Relaxed structures: Pb5S2SeTe2

Hydrostatic pressure was applied to Pb5S2SeTe2. The atoms and the lattice relaxed at each pressure.

Pb5S2SeTe2 (I4mm), unstable to distortion according to a learned potential, relaxed in HSE06 (VASP) (doubtful: the cells may differ in a second way, such as a distortion that only some of them made, so their differences needn't come from the stated change):
{"group": "I4mm", "cell": {"a": 4.411, "c": 32.026}, "sites": [["Pb", "2a", 0, 0, 0.2001], ["Pb", "2a", 0, 0, 0.4031], ["Pb", "2a", 0, 0, 0.5928], ["Pb", "2a", 0, 0, 0.79], ["Pb", "2a", 0, 0, 0.9926], ["S", "2a", 0, 0, 0.7037], ["S", "2a", 0, 0, 0.9073], ["Se", "2a", 0, 0, 0.5013], ["Te", "2a", 0, 0, 0.1038], ["Te", "2a", 0, 0, 0.3054]]}

Pb5S2SeTe2 (I4mm), unstable to distortion according to a learned potential, relaxed in TM (VASP):
{"group": "I4mm", "cell": {"a": 4.389, "c": 31.24}, "sites": [["Pb", "2a", 0, 0, 0.1991], ["Pb", "2a", 0, 0, 0.4041], ["Pb", "2a", 0, 0, 0.6093], ["Pb", "2a", 0, 0, 0.8054], ["Pb", "2a", 0, 0, 0.9937], ["S", "2a", 0, 0, 0.7001], ["S", "2a", 0, 0, 0.8978], ["Se", "2a", 0, 0, 0.4977], ["Te", "2a", 0, 0, 0.0945], ["Te", "2a", 0, 0, 0.2983]]}

Pb5S2SeTe2 (I4mm), at 2 GPa, relaxed in HSE06 (VASP):
{"group": "I4mm", "cell": {"a": 4.358, "c": 31.119}, "sites": [["Pb", "2a", 0, 0, 0.1992], ["Pb", "2a", 0, 0, 0.4041], ["Pb", "2a", 0, 0, 0.6086], ["Pb", "2a", 0, 0, 0.8069], ["Pb", "2a", 0, 0, 0.995], ["S", "2a", 0, 0, 0.6984], ["S", "2a", 0, 0, 0.8981], ["Se", "2a", 0, 0, 0.4968], ["Te", "2a", 0, 0, 0.0948], ["Te", "2a", 0, 0, 0.298]]}

Pb5S2SeTe2 (I4mm), at 2 GPa, relaxed in TM (VASP):
{"group": "I4mm", "cell": {"a": 4.339, "c": 30.625}, "sites": [["Pb", "2a", 0, 0, 0.1991], ["Pb", "2a", 0, 0, 0.4043], ["Pb", "2a", 0, 0, 0.607], ["Pb", "2a", 0, 0, 0.8016], ["Pb", "2a", 0, 0, 0.993], ["S", "2a", 0, 0, 0.7011], ["S", "2a", 0, 0, 0.8975], ["Se", "2a", 0, 0, 0.501], ["Te", "2a", 0, 0, 0.0951], ["Te", "2a", 0, 0, 0.3004]]}

Pb5S2SeTe2 (I4mm), at 2 GPa, relaxed in LDA (SIESTA):
{"group": "I4mm", "cell": {"a": 4.304, "c": 30.323}, "sites": [["Pb", "2a", 0, 0, 0.1993], ["Pb", "2a", 0, 0, 0.404], ["Pb", "2a", 0, 0, 0.6056], ["Pb", "2a", 0, 0, 0.8006], ["Pb", "2a", 0, 0, 0.9933], ["S", "2a", 0, 0, 0.7012], ["S", "2a", 0, 0, 0.8977], ["Se", "2a", 0, 0, 0.5017], ["Te", "2a", 0, 0, 0.0957], ["Te", "2a", 0, 0, 0.301]]}

Pb5S2SeTe2 (I4mm), at 4 GPa, relaxed in HSE06 (VASP):
{"group": "I4mm", "cell": {"a": 4.314, "c": 30.528}, "sites": [["Pb", "2a", 0, 0, 0.1994], ["Pb", "2a", 0, 0, 0.4041], ["Pb", "2a", 0, 0, 0.6069], ["Pb", "2a", 0, 0, 0.8031], ["Pb", "2a", 0, 0, 0.9939], ["S", "2a", 0, 0, 0.7002], ["S", "2a", 0, 0, 0.8978], ["Se", "2a", 0, 0, 0.4996], ["Te", "2a", 0, 0, 0.0954], ["Te", "2a", 0, 0, 0.2997]]}

Pb5S2SeTe2 (I4mm), at 4 GPa, relaxed in PBEsol (VASP):
{"group": "I4mm", "cell": {"a": 4.276, "c": 30.146}, "sites": [["Pb", "2a", 0, 0, 0.1993], ["Pb", "2a", 0, 0, 0.4042], ["Pb", "2a", 0, 0, 0.606], ["Pb", "2a", 0, 0, 0.8007], ["Pb", "2a", 0, 0, 0.993], ["S", "2a", 0, 0, 0.7012], ["S", "2a", 0, 0, 0.8976], ["Se", "2a", 0, 0, 0.5016], ["Te", "2a", 0, 0, 0.0954], ["Te", "2a", 0, 0, 0.301]]}

Pb5S2SeTe2 (I4mm), at 4 GPa, relaxed in r2SCAN (VASP):
{"group": "I4mm", "cell": {"a": 4.329, "c": 30.56}, "sites": [["Pb", "2a", 0, 0, 0.1994], ["Pb", "2a", 0, 0, 0.404], ["Pb", "2a", 0, 0, 0.6066], ["Pb", "2a", 0, 0, 0.8023], ["Pb", "2a", 0, 0, 0.9937], ["S", "2a", 0, 0, 0.7005], ["S", "2a", 0, 0, 0.8977], ["Se", "2a", 0, 0, 0.5001], ["Te", "2a", 0, 0, 0.0955], ["Te", "2a", 0, 0, 0.3002]]}

Pb5S2SeTe2 (I4mm), at 4 GPa, relaxed in LDA (SIESTA):
{"group": "I4mm", "cell": {"a": 4.262, "c": 30.04}, "sites": [["Pb", "2a", 0, 0, 0.1993], ["Pb", "2a", 0, 0, 0.404], ["Pb", "2a", 0, 0, 0.6055], ["Pb", "2a", 0, 0, 0.8], ["Pb", "2a", 0, 0, 0.9931], ["S", "2a", 0, 0, 0.7014], ["S", "2a", 0, 0, 0.8974], ["Se", "2a", 0, 0, 0.5024], ["Te", "2a", 0, 0, 0.0955], ["Te", "2a", 0, 0, 0.3014]]}

Pb5S2SeTe2 (I4mm), at 6 GPa, relaxed in HSE06 (VASP):
{"group": "I4mm", "cell": {"a": 4.273, "c": 30.169}, "sites": [["Pb", "2a", 0, 0, 0.1994], ["Pb", "2a", 0, 0, 0.4042], ["Pb", "2a", 0, 0, 0.6059], ["Pb", "2a", 0, 0, 0.8012], ["Pb", "2a", 0, 0, 0.9935], ["S", "2a", 0, 0, 0.7009], ["S", "2a", 0, 0, 0.8976], ["Se", "2a", 0, 0, 0.5012], ["Te", "2a", 0, 0, 0.0956], ["Te", "2a", 0, 0, 0.3006]]}

Pb5S2SeTe2 (I4mm), at 6 GPa, relaxed in PBEsol (VASP):
{"group": "I4mm", "cell": {"a": 4.236, "c": 29.86}, "sites": [["Pb", "2a", 0, 0, 0.1992], ["Pb", "2a", 0, 0, 0.4043], ["Pb", "2a", 0, 0, 0.606], ["Pb", "2a", 0, 0, 0.8002], ["Pb", "2a", 0, 0, 0.9927], ["S", "2a", 0, 0, 0.7015], ["S", "2a", 0, 0, 0.8973], ["Se", "2a", 0, 0, 0.5024], ["Te", "2a", 0, 0, 0.0952], ["Te", "2a", 0, 0, 0.3013]]}

Pb5S2SeTe2 (I4mm), at 6 GPa, relaxed in r2SCAN (VASP):
{"group": "I4mm", "cell": {"a": 4.288, "c": 30.221}, "sites": [["Pb", "2a", 0, 0, 0.1994], ["Pb", "2a", 0, 0, 0.4041], ["Pb", "2a", 0, 0, 0.6057], ["Pb", "2a", 0, 0, 0.8007], ["Pb", "2a", 0, 0, 0.9933], ["S", "2a", 0, 0, 0.701], ["S", "2a", 0, 0, 0.8976], ["Se", "2a", 0, 0, 0.5015], ["Te", "2a", 0, 0, 0.0957], ["Te", "2a", 0, 0, 0.301]]}

Pb5S2SeTe2 (I4mm), at 6 GPa, relaxed in TM (VASP):
{"group": "I4mm", "cell": {"a": 4.25, "c": 29.982}, "sites": [["Pb", "2a", 0, 0, 0.199], ["Pb", "2a", 0, 0, 0.4045], ["Pb", "2a", 0, 0, 0.6064], ["Pb", "2a", 0, 0, 0.7998], ["Pb", "2a", 0, 0, 0.9924], ["S", "2a", 0, 0, 0.7018], ["S", "2a", 0, 0, 0.8968], ["Se", "2a", 0, 0, 0.503], ["Te", "2a", 0, 0, 0.0948], ["Te", "2a", 0, 0, 0.3015]]}

Pb5S2SeTe2 (I4mm), at 6 GPa, relaxed in LDA (SIESTA):
{"group": "I4mm", "cell": {"a": 4.225, "c": 29.781}, "sites": [["Pb", "2a", 0, 0, 0.1992], ["Pb", "2a", 0, 0, 0.4042], ["Pb", "2a", 0, 0, 0.6056], ["Pb", "2a", 0, 0, 0.7997], ["Pb", "2a", 0, 0, 0.9928], ["S", "2a", 0, 0, 0.7016], ["S", "2a", 0, 0, 0.8971], ["Se", "2a", 0, 0, 0.5029], ["Te", "2a", 0, 0, 0.0953], ["Te", "2a", 0, 0, 0.3016]]}
